Relaxed structures: BaTiO3

In BaTiO3, one Ti atom in 7 was replaced by V or Fe. All runs used one cell of 35 atoms, in which the atoms and the lattice relaxed.

V substituting for Ti in BaTiO3 (R3m), 1 in 7, spin-polarized, relaxed in PBE (VASP):
{"group": "R3", "cell": {"a": 15.168, "c": 7.07}, "sites": [["Ba", "3a", 0, 0, 0.9992], ["Ba", "9b", 0.0478, 0.2375, 0.6646], ["Ba", "9b", 0.143, 0.7139, 0.9981], ["O", "9b", 0.0226, 0.1139, 0.3521], ["O", "9b", 0.0268, 0.6213, 0.3487], ["O", "9b", 0.0711, 0.3547, 0.0151], ["O", "9b", 0.0738, 0.8592, 0.0155], ["O", "9b", 0.1212, 0.0966, 0.6806], ["O", "9b", 0.1665, 0.8315, 0.3484], ["O", "9b", 0.1884, 0.453, 0.6826], ["Ti", "9b", 0.0482, 0.239, 0.1501], ["Ti", "9b", 0.1434, 0.7143, 0.4833], ["V", "3a", 0, 0, 0.4855]]}

Fe substituting for Ti in BaTiO3 (R3m), 1 in 7, spin-polarized, relaxed in PBE (VASP):
{"group": "R3", "cell": {"a": 15.189, "c": 7.098}, "sites": [["Ba", "3a", 0, 0, 0.0021], ["Ba", "9b", 0.047, 0.8107, 0.6691], ["Ba", "9b", 0.1448, 0.4307, 0.0034], ["Fe", "3a", 0, 0, 0.5187], ["O", "9b", 0.0011, 0.5017, 0.9843], ["O", "9b", 0.0221, 0.4046, 0.3178], ["O", "9b", 0.0246, 0.9017, 0.3147], ["O", "9b", 0.0686, 0.2145, 0.9833], ["O", "9b", 0.0714, 0.7121, 0.9837], ["O", "9b", 0.1151, 0.0228, 0.6481], ["O", "9b", 0.1927, 0.7412, 0.6504], ["Ti", "9b", 0.0479, 0.8089, 0.1844], ["Ti", "9b", 0.1417, 0.4268, 0.52]]}
